Relaxed structures: Ta2SiGe

In Ta2SiGe, one Si atom in 8 was replaced by Ga or Sn. All runs used one cell of 32 atoms, in which the atoms and the lattice relaxed.

Ta2SiGe (Pmm2), relaxed in r2SCAN:
{"group": "Pmm2", "cell": {"a": 3.245, "b": 4.022, "c": 5.001}, "sites": [["Ge", "1b", 0, 0.5, 0.3769], ["Si", "1d", 0.5, 0.5, 0.8764], ["Ta", "1a", 0, 0, 0.018], ["Ta", "1c", 0.5, 0, 0.5257]]}

Ga substituting for Si in Ta2SiGe (Pmm2), 1 in 8, relaxed in r2SCAN:
{"group": "Imm2", "cell": {"a": 8.101, "b": 12.968, "c": 9.96}, "sites": [["Ga", "2b", 0, 0.5, 0.8027], ["Ge", "4d", 0, 0.1206, 0.0514], ["Ge", "4d", 0, 0.1249, 0.5553], ["Ge", "4d", 0, 0.3706, 0.5728], ["Ge", "4d", 0, 0.3754, 0.0657], ["Si", "2a", 0, 0, 0.3157], ["Si", "2a", 0, 0, 0.817], ["Si", "2b", 0, 0.5, 0.306], ["Si", "4d", 0, 0.2577, 0.8104], ["Si", "4d", 0, 0.2578, 0.3139], ["Ta", "4c", 0.2393, 0.5, 0.4877], ["Ta", "4c", 0.2489, 0.5, 0.9891], ["Ta", "8e", 0.2372, 0.1265, 0.2409], ["Ta", "8e", 0.2432, 0.1249, 0.7414], ["Ta", "8e", 0.2481, 0.2499, 0.9872]]}

Ga substituting for Si in Ta2SiGe (Pmm2), 1 in 8, relaxed in PBEsol:
{"group": "Imm2", "cell": {"a": 8.17, "b": 12.697, "c": 9.935}, "sites": [["Ga", "2a", 0, 0, 0.691], ["Ge", "4d", 0, 0.1228, 0.4366], ["Ge", "4d", 0, 0.1271, 0.931], ["Ge", "4d", 0, 0.3739, 0.9388], ["Ge", "4d", 0, 0.3766, 0.4427], ["Si", "2a", 0, 0, 0.1881], ["Si", "2b", 0, 0.5, 0.1871], ["Si", "2b", 0, 0.5, 0.6857], ["Si", "4d", 0, 0.2454, 0.6886], ["Si", "4d", 0, 0.2456, 0.1856], ["Ta", "4c", 0.2458, 0, 0.0135], ["Ta", "4c", 0.2465, 0.5, 0.0125], ["Ta", "8e", 0.2423, 0.3738, 0.2607], ["Ta", "8e", 0.2476, 0.3751, 0.7599], ["Ta", "8e", 0.2487, 0.2498, 0.5138]]}

Sn substituting for Si in Ta2SiGe (Pmm2), 1 in 8, relaxed in r2SCAN:
{"group": "Imm2", "cell": {"a": 8.001, "b": 13.206, "c": 10.019}, "sites": [["Ge", "4d", 0, 0.1251, 0.4266], ["Ge", "4d", 0, 0.1359, 0.9299], ["Ge", "4d", 0, 0.3737, 0.9499], ["Ge", "4d", 0, 0.3832, 0.4571], ["Si", "2a", 0, 0, 0.1987], ["Si", "2b", 0, 0.5, 0.1799], ["Si", "2b", 0, 0.5, 0.6783], ["Si", "4d", 0, 0.238, 0.1846], ["Si", "4d", 0, 0.2401, 0.6926], ["Sn", "2a", 0, 0, 0.7035], ["Ta", "4c", 0.229, 0, 0.0102], ["Ta", "4c", 0.2485, 0, 0.5049], ["Ta", "8e", 0.2265, 0.3706, 0.2595], ["Ta", "8e", 0.2371, 0.3756, 0.7566], ["Ta", "8e", 0.2431, 0.2494, 0.5129]]}

Sn substituting for Si in Ta2SiGe (Pmm2), 1 in 8, relaxed in PBEsol:
{"group": "Imm2", "cell": {"a": 8.132, "b": 12.788, "c": 10.03}, "sites": [["Ge", "4d", 0, 0.1226, 0.4296], ["Ge", "4d", 0, 0.1328, 0.9346], ["Ge", "4d", 0, 0.3724, 0.9389], ["Ge", "4d", 0, 0.3787, 0.4486], ["Si", "2a", 0, 0, 0.1888], ["Si", "2b", 0, 0.5, 0.1852], ["Si", "2b", 0, 0.5, 0.6815], ["Si", "4d", 0, 0.2433, 0.1837], ["Si", "4d", 0, 0.2447, 0.691], ["Sn", "2a", 0, 0, 0.6936], ["Ta", "4c", 0.2405, 0, 0.0122], ["Ta", "4c", 0.2431, 0.5, 0.0083], ["Ta", "8e", 0.2351, 0.3715, 0.2628], ["Ta", "8e", 0.245, 0.2485, 0.515], ["Ta", "8e", 0.2451, 0.3756, 0.7585]]}
